Cubic MnGa2O4 from first principles

The starting structure is that of MnCr2O4 (Fd-3m), with Cr replaced by Ga.

VASP relaxed the atoms and the lattice in PBE+U, with PBE PAW potentials (O, Mn_pv, Ga_d), a 520 eV cutoff, Gaussian smearing of 0.05 eV, U = 3.9 eV on Mn d and 5×5×5 k-points along the computed cell's own vectors. r2SCAN was run once at that geometry, with no U, from the same starting spins. The spins are collinear and spin–orbit coupling is left out, so no moment has an orbital part. An atom's moment is the part within a sphere round it, so the atoms' moments needn't add up to the cell's. In a test, such moments on V to Ni lay typically 0.2 to 0.4 μB from measured ordered moments. In a test, a search of spin orders like the one below ended with antiparallel spins for three in four known antiferromagnets, and with parallel ones for seven in eight ferromagnets.

Computing times, on virtual CPUs of a shared Intel Xeon server
Method | k-points | Work | Runs | Total CPU time
PBE+U (VASP) | 5×5×5 | 1 cell of 14 atoms, relaxed | 7 | 1.9 h
r2SCAN (VASP) | 5×5×5 | 1 cell of 14 atoms, fixed geometry | 1 | 9.1 min
A total includes any relaxation, mostly from another method's geometry, and further runs for band edges, spin states, other properties or references, whose cells and meshes can differ.

The PBE+U formation energy is against the pure elements, each relaxed by the same method but with no U on Mn. It includes the fitted corrections of Wang et al. (2021) that the Materials Project uses: −0.687 eV for each O and −1.668 eV for each Mn. In a test on known compounds, such values lay typically 0.05 eV per atom from measured enthalpies, and over 0.18 in one case of ten. It doesn't show whether the crystal is stable against other compounds.

The crystal is cubic (Fd-3m). Its 14-atom cell in POSCAR format:
MnGa2O4
1.0
0 4.2917 4.2917
4.2917 0 4.2917
4.2917 4.2917 0
O Mn Ga
8 2 4
Direct
0.389 0.389 0.389
0.4169 0.861 0.861
0.861 0.4169 0.861
0.861 0.861 0.4169
0.389 0.8331 0.389
0.389 0.389 0.8331
0.8331 0.389 0.389
0.861 0.861 0.861
0 0 0
0.25 0.25 0.25
0.625 0.625 0.625
0.125 0.625 0.625
0.625 0.125 0.625
0.625 0.625 0.125

Spin moments in μB, in the same order of atoms:
PBE+U: −0.02 0.02 0.02 0.02 −0.02 −0.02 −0.02 0.02 4.58 −4.58 0.00 0.00 0.00 0.00
r2SCAN: −0.04 0.04 0.04 0.04 −0.04 −0.04 −0.04 0.04 4.48 −4.48 0.00 0.00 0.00 0.00

Property | Method and value
Net spin moment of the 14-atom cell | PBE+U gives 0.00 μB, r2SCAN gives 0.00 μB
Formation energy | PBE+U gives −2.216 eV/atom
Volume | PBE+U gives 11.29 Å³ per atom

In PBE+U the state given has antiparallel spins that cancel, and a gap at the computed k-points. Its spins started with sizes of 5 μB on Mn. The crystal was first relaxed from a start with parallel spins, and two other patterns of signs were then tried at that geometry. The lower lay 18 meV per atom of Mn below the first state, so it was relaxed in its turn and is the one given. The first had parallel spins, with a net moment of 10.00 μB for this cell. An order that wasn't tried may lie lower. The relaxation kept the symmetry of the atoms and their starting spins. Any distortions of under 0.02 Å were then averaged out.

The measured lattice constant a is 8.451 Å (quoted by Bulavchenko et al., 2018; the middle of 3 reports), while PBE+U gives 8.583 Å.